Relaxed structures: MnFeInGa

Biaxial strain was applied to MnFeInGa in the (010) plane. Positive strain is tensile. Indices refer to the conventional cell of the ordered crystal (Pmmm). On the tetragonal axes of the simpler crystal in which In and Ga aren't told apart, (010) is of the type {001}. The atoms and the rest of the lattice relaxed, so that the only stress is the imposed one.

MnFeInGa (Pmmm), spin-polarized, relaxed in optB88-vdW (VASP):
{"group": "Pmmm", "cell": {"a": 3.842, "b": 3.905, "c": 3.979}, "sites": [["Fe", "1d", 0.5, 0, 0.5], ["Ga", "1f", 0.5, 0.5, 0], ["In", "1g", 0, 0.5, 0.5], ["Mn", "1a", 0, 0, 0]]}

MnFeInGa (Pmmm), spin-polarized, relaxed in HSE06 (our DFT code):
{"group": "Pmmm", "cell": {"a": 3.95, "b": 4.0, "c": 4.229}, "sites": [["Fe", "1f", 0.5, 0.5, 0], ["Ga", "1d", 0.5, 0, 0.5], ["In", "1g", 0, 0.5, 0.5], ["Mn", "1a", 0, 0, 0]]}

MnFeInGa (Pmmm), -1% biaxial strain in the (010) plane, spin-polarized, relaxed in r2SCAN (our DFT code):
{"group": "Pmmm", "cell": {"a": 3.864, "b": 3.922, "c": 4.051}, "sites": [["Fe", "1f", 0.5, 0.5, 0], ["Ga", "1d", 0.5, 0, 0.5], ["In", "1g", 0, 0.5, 0.5], ["Mn", "1a", 0, 0, 0]]}

MnFeInGa (Pmmm), -1% biaxial strain in the (010) plane, spin-polarized, relaxed in PBEsol (our DFT code):
{"group": "Pmmm", "cell": {"a": 3.765, "b": 3.867, "c": 3.885}, "sites": [["Fe", "1d", 0.5, 0, 0.5], ["Ga", "1f", 0.5, 0.5, 0], ["In", "1g", 0, 0.5, 0.5], ["Mn", "1a", 0, 0, 0]]}

MnFeInGa (Pmmm), -1% biaxial strain in the (010) plane, spin-polarized, relaxed in optB88-vdW (VASP):
{"group": "Pmmm", "cell": {"a": 3.804, "b": 3.939, "c": 3.94}, "sites": [["Fe", "1d", 0.5, 0, 0.5], ["Ga", "1f", 0.5, 0.5, 0], ["In", "1g", 0, 0.5, 0.5], ["Mn", "1a", 0, 0, 0]]}

MnFeInGa (Pmmm), -1% biaxial strain in the (010) plane, spin-polarized, relaxed in HSE06 (our DFT code):
{"group": "Pmmm", "cell": {"a": 3.912, "b": 3.958, "c": 4.251}, "sites": [["Fe", "1f", 0.5, 0.5, 0], ["Ga", "1d", 0.5, 0, 0.5], ["In", "1g", 0, 0.5, 0.5], ["Mn", "1a", 0, 0, 0]]}

MnFeInGa (Pmmm), -2% biaxial strain in the (010) plane, spin-polarized, relaxed in r2SCAN (our DFT code):
{"group": "Pmmm", "cell": {"a": 3.825, "b": 3.882, "c": 4.078}, "sites": [["Fe", "1f", 0.5, 0.5, 0], ["Ga", "1d", 0.5, 0, 0.5], ["In", "1g", 0, 0.5, 0.5], ["Mn", "1a", 0, 0, 0]]}

MnFeInGa (Pmmm), -2% biaxial strain in the (010) plane, spin-polarized, relaxed in PBEsol (our DFT code):
{"group": "Pmmm", "cell": {"a": 3.727, "b": 3.846, "c": 3.902}, "sites": [["Fe", "1f", 0.5, 0.5, 0], ["Ga", "1d", 0.5, 0, 0.5], ["In", "1g", 0, 0.5, 0.5], ["Mn", "1a", 0, 0, 0]]}

MnFeInGa (Pmmm), -2% biaxial strain in the (010) plane, spin-polarized, relaxed in optB88-vdW (VASP):
{"group": "Pmmm", "cell": {"a": 3.765, "b": 3.9, "c": 3.97}, "sites": [["Fe", "1f", 0.5, 0.5, 0], ["Ga", "1d", 0.5, 0, 0.5], ["In", "1g", 0, 0.5, 0.5], ["Mn", "1a", 0, 0, 0]]}

MnFeInGa (Pmmm), -2% biaxial strain in the (010) plane, spin-polarized, relaxed in HSE06 (our DFT code):
{"group": "Pmmm", "cell": {"a": 3.873, "b": 3.918, "c": 4.269}, "sites": [["Fe", "1f", 0.5, 0.5, 0], ["Ga", "1d", 0.5, 0, 0.5], ["In", "1g", 0, 0.5, 0.5], ["Mn", "1a", 0, 0, 0]]}

MnFeInGa (Pmmm), -3% biaxial strain in the (010) plane, spin-polarized, relaxed in r2SCAN (our DFT code):
{"group": "Pmmm", "cell": {"a": 3.786, "b": 3.842, "c": 4.103}, "sites": [["Fe", "1f", 0.5, 0.5, 0], ["Ga", "1d", 0.5, 0, 0.5], ["In", "1g", 0, 0.5, 0.5], ["Mn", "1a", 0, 0, 0]]}

MnFeInGa (Pmmm), -3% biaxial strain in the (010) plane, spin-polarized, relaxed in PBEsol (our DFT code) (doubtful: it relaxed to a cell whose proportions differ from the given one's by over 8%):
{"group": "Pmmm", "cell": {"a": 3.689, "b": 3.807, "c": 3.934}, "sites": [["Fe", "1f", 0.5, 0.5, 0], ["Ga", "1d", 0.5, 0, 0.5], ["In", "1g", 0, 0.5, 0.5], ["Mn", "1a", 0, 0, 0]]}

MnFeInGa (Pmmm), -3% biaxial strain in the (010) plane, spin-polarized, relaxed in optB88-vdW (VASP):
{"group": "Pmmm", "cell": {"a": 3.727, "b": 3.86, "c": 4.0}, "sites": [["Fe", "1f", 0.5, 0.5, 0], ["Ga", "1d", 0.5, 0, 0.5], ["In", "1g", 0, 0.5, 0.5], ["Mn", "1a", 0, 0, 0]]}

MnFeInGa (Pmmm), -3% biaxial strain in the (010) plane, spin-polarized, relaxed in HSE06 (our DFT code):
{"group": "Pmmm", "cell": {"a": 3.833, "b": 3.879, "c": 4.288}, "sites": [["Fe", "1f", 0.5, 0.5, 0], ["Ga", "1d", 0.5, 0, 0.5], ["In", "1g", 0, 0.5, 0.5], ["Mn", "1a", 0, 0, 0]]}

MnFeInGa (Pmmm), -3% biaxial strain in the (010) plane, other dimensions held, spin-polarized, relaxed in r2SCAN (our DFT code):
{"group": "Pmmm", "cell": {"a": 3.786, "b": 3.842, "c": 4.018}, "sites": [["Fe", "1f", 0.5, 0.5, 0], ["Ga", "1d", 0.5, 0, 0.5], ["In", "1g", 0, 0.5, 0.5], ["Mn", "1a", 0, 0, 0]]}

MnFeInGa (Pmmm), -3% biaxial strain in the (010) plane, other dimensions held, spin-polarized, relaxed in PBEsol (our DFT code):
{"group": "Pmmm", "cell": {"a": 3.689, "b": 3.807, "c": 3.826}, "sites": [["Fe", "1f", 0.5, 0.5, 0], ["Ga", "1d", 0.5, 0, 0.5], ["In", "1g", 0, 0.5, 0.5], ["Mn", "1a", 0, 0, 0]]}

MnFeInGa (Pmmm), -3% biaxial strain in the (010) plane, other dimensions held, spin-polarized, relaxed in optB88-vdW (VASP):
{"group": "Pmmm", "cell": {"a": 3.727, "b": 3.86, "c": 3.904}, "sites": [["Fe", "1f", 0.5, 0.5, 0], ["Ga", "1d", 0.5, 0, 0.5], ["In", "1g", 0, 0.5, 0.5], ["Mn", "1a", 0, 0, 0]]}

MnFeInGa (Pmmm), -3% biaxial strain in the (010) plane, other dimensions held, spin-polarized, relaxed in HSE06 (our DFT code):
{"group": "Pmmm", "cell": {"a": 3.833, "b": 3.879, "c": 4.228}, "sites": [["Fe", "1f", 0.5, 0.5, 0], ["Ga", "1d", 0.5, 0, 0.5], ["In", "1g", 0, 0.5, 0.5], ["Mn", "1a", 0, 0, 0]]}
